Relaxed structures: Ti2Co2Cu

In Ti2Co2Cu, a fraction x of the Ti atoms was replaced by Nb. Every composition used one cell of 10 atoms with 4 of these sites, and the atoms and the lattice relaxed.

Ti2Co2Cu (P4/mbm), relaxed in PBEsol (our DFT code):
{"group": "P4/mbm", "cell": {"a": 6.691, "c": 2.845}, "sites": [["Co", "4h", 0.1364, 0.3636, 0.5], ["Cu", "2b", 0, 0, 0.5], ["Ti", "4g", 0.1646, 0.6646, 0]]}

Ti2Co2Cu (P4/mbm), relaxed in SOGGA (VASP):
{"group": "P4/mbm", "cell": {"a": 6.677, "c": 2.836}, "sites": [["Co", "4h", 0.1363, 0.3637, 0.5], ["Cu", "2b", 0, 0, 0.5], ["Ti", "4g", 0.1644, 0.6644, 0]]}

Ti2Co2Cu (P4/mbm), relaxed in LDA (VASP):
{"group": "P4/mbm", "cell": {"a": 6.611, "c": 2.822}, "sites": [["Co", "4h", 0.1368, 0.3632, 0.5], ["Cu", "2b", 0, 0, 0.5], ["Ti", "4g", 0.1647, 0.6647, 0]]}

Ti2Co2Cu (P4/mbm), relaxed in HSE06 (our DFT code):
{"group": "P4/mbm", "cell": {"a": 6.756, "c": 2.833}, "sites": [["Co", "4h", 0.1364, 0.3636, 0.5], ["Cu", "2b", 0, 0, 0.5], ["Ti", "4g", 0.1613, 0.6613, 0]]}

Ti2Co2Cu (P4/mbm), relaxed in HSEsol (our DFT code):
{"group": "P4/mbm", "cell": {"a": 6.684, "c": 2.81}, "sites": [["Co", "4h", 0.1367, 0.3633, 0.5], ["Cu", "2b", 0, 0, 0.5], ["Ti", "4g", 0.1617, 0.6617, 0]]}

Ti3NbCo4Cu2 (Amm2), relaxed in PBEsol (our DFT code):
{"group": "Amm2", "cell": {"a": 2.886, "b": 9.477, "c": 9.491}, "sites": [["Co", "2b", 0.5, 0, 0.1367], ["Co", "2b", 0.5, 0, 0.8679], ["Co", "4e", 0.5, 0.1366, 0.4963], ["Cu", "4e", 0.5, 0.2495, 0.7498], ["Nb", "2a", 0, 0, 0.6659], ["Ti", "2a", 0, 0, 0.3312], ["Ti", "4d", 0, 0.1656, 0.0031]]}

Ti3NbCo4Cu2 (Amm2), relaxed in HSE06 (our DFT code):
{"group": "Amm2", "cell": {"a": 2.85, "b": 9.613, "c": 9.626}, "sites": [["Co", "2b", 0.5, 0, 0.1361], ["Co", "2b", 0.5, 0, 0.8674], ["Co", "4e", 0.5, 0.1358, 0.497], ["Cu", "4e", 0.5, 0.2494, 0.7499], ["Nb", "2a", 0, 0, 0.6627], ["Ti", "2a", 0, 0, 0.3341], ["Ti", "4d", 0, 0.1621, 0.0029]]}

TiNbCo2Cu (Pmc21), relaxed in PBEsol (our DFT code):
{"group": "Pmc2_1", "cell": {"a": 2.948, "b": 6.671, "c": 6.714}, "sites": [["Co", "2b", 0.5, 0.1225, 0.8644], ["Co", "2b", 0.5, 0.3893, 0.1328], ["Cu", "2b", 0.5, 0.2481, 0.4994], ["Nb", "2a", 0, 0.0845, 0.1701], ["Ti", "2a", 0, 0.4248, 0.8333]]}

TiNbCo2Cu (Pmc21), relaxed in SOGGA (VASP):
{"group": "Pmc2_1", "cell": {"a": 2.936, "b": 6.657, "c": 6.699}, "sites": [["Co", "2b", 0.5, 0.1229, 0.8647], ["Co", "2b", 0.5, 0.389, 0.1325], ["Cu", "2b", 0.5, 0.2479, 0.4993], ["Nb", "2a", 0, 0.0844, 0.17], ["Ti", "2a", 0, 0.4246, 0.8335]]}

TiNbCo2Cu (Pmc21), relaxed in LDA (VASP):
{"group": "Pmc2_1", "cell": {"a": 2.935, "b": 6.587, "c": 6.639}, "sites": [["Co", "2b", 0.5, 0.1242, 0.864], ["Co", "2b", 0.5, 0.3911, 0.1329], ["Cu", "2b", 0.5, 0.2475, 0.4989], ["Nb", "2a", 0, 0.084, 0.1705], ["Ti", "2a", 0, 0.4259, 0.8337]]}

TiNbCo2Cu (Pmc21), relaxed in HSE06 (our DFT code):
{"group": "Pmc2_1", "cell": {"a": 2.878, "b": 6.795, "c": 6.848}, "sites": [["Co", "2b", 0.5, 0.1229, 0.8648], ["Co", "2b", 0.5, 0.3868, 0.1325], ["Cu", "2b", 0.5, 0.2477, 0.4992], ["Nb", "2a", 0, 0.0867, 0.1673], ["Ti", "2a", 0, 0.4211, 0.8363]]}

TiNbCo2Cu (Pmc21), relaxed in HSEsol (our DFT code):
{"group": "Pmc2_1", "cell": {"a": 2.858, "b": 6.722, "c": 6.779}, "sites": [["Co", "2b", 0.5, 0.1235, 0.8645], ["Co", "2b", 0.5, 0.3876, 0.1325], ["Cu", "2b", 0.5, 0.2474, 0.4991], ["Nb", "2a", 0, 0.0861, 0.1682], ["Ti", "2a", 0, 0.422, 0.8356]]}

TiNb3Co4Cu2 (Amm2), relaxed in PBEsol (our DFT code):
{"group": "Amm2", "cell": {"a": 2.971, "b": 9.541, "c": 9.467}, "sites": [["Co", "2b", 0.5, 0, 0.3659], ["Co", "2b", 0.5, 0, 0.6307], ["Co", "4e", 0.5, 0.1309, 0.0032], ["Cu", "4e", 0.5, 0.2491, 0.75], ["Nb", "2a", 0, 0, 0.8301], ["Nb", "4d", 0, 0.1728, 0.4971], ["Ti", "2a", 0, 0, 0.1728]]}

TiNb3Co4Cu2 (Amm2), relaxed in HSE06 (our DFT code):
{"group": "Amm2", "cell": {"a": 2.87, "b": 9.765, "c": 9.712}, "sites": [["Co", "2b", 0.5, 0, 0.3662], ["Co", "2b", 0.5, 0, 0.632], ["Co", "4e", 0.5, 0.1312, 0.0015], ["Cu", "4e", 0.5, 0.2492, 0.2497], ["Nb", "2a", 0, 0, 0.8334], ["Nb", "4d", 0, 0.1699, 0.4982], ["Ti", "2a", 0, 0, 0.1697]]}

Nb2Co2Cu (P4/mbm), unstable to distortion according to a learned potential, relaxed in PBEsol (our DFT code):
{"group": "P4/mbm", "cell": {"a": 6.757, "c": 2.981}, "sites": [["Co", "4h", 0.13, 0.37, 0.5], ["Cu", "2b", 0, 0, 0.5], ["Nb", "4g", 0.1739, 0.674, 0]]}

Nb2Co2Cu (P4/mbm), unstable to distortion according to a learned potential, relaxed in SOGGA (VASP):
{"group": "P4/mbm", "cell": {"a": 6.738, "c": 2.971}, "sites": [["Co", "4h", 0.1297, 0.3703, 0.5], ["Cu", "2b", 0, 0, 0.5], ["Nb", "4g", 0.1738, 0.6738, 0]]}

Nb2Co2Cu (P4/mbm), unstable to distortion according to a learned potential, relaxed in LDA (VASP):
{"group": "P4/mbm", "cell": {"a": 6.689, "c": 2.968}, "sites": [["Co", "4h", 0.1299, 0.3701, 0.5], ["Cu", "2b", 0, 0, 0.5], ["Nb", "4g", 0.1743, 0.6743, 0]]}

Nb2Co2Cu (P4/mbm), unstable to distortion according to a learned potential, relaxed in HSE06 (our DFT code):
{"group": "P4/mbm", "cell": {"a": 6.9, "c": 2.892}, "sites": [["Co", "4h", 0.1297, 0.3703, 0.5], ["Cu", "2b", 0, 0, 0.5], ["Nb", "4g", 0.1725, 0.6725, 0]]}

Nb2Co2Cu (P4/mbm), unstable to distortion according to a learned potential, relaxed in HSEsol (our DFT code):
{"group": "P4/mbm", "cell": {"a": 6.83, "c": 2.875}, "sites": [["Co", "4h", 0.1296, 0.3704, 0.5], ["Cu", "2b", 0, 0, 0.5], ["Nb", "4g", 0.173, 0.673, 0]]}
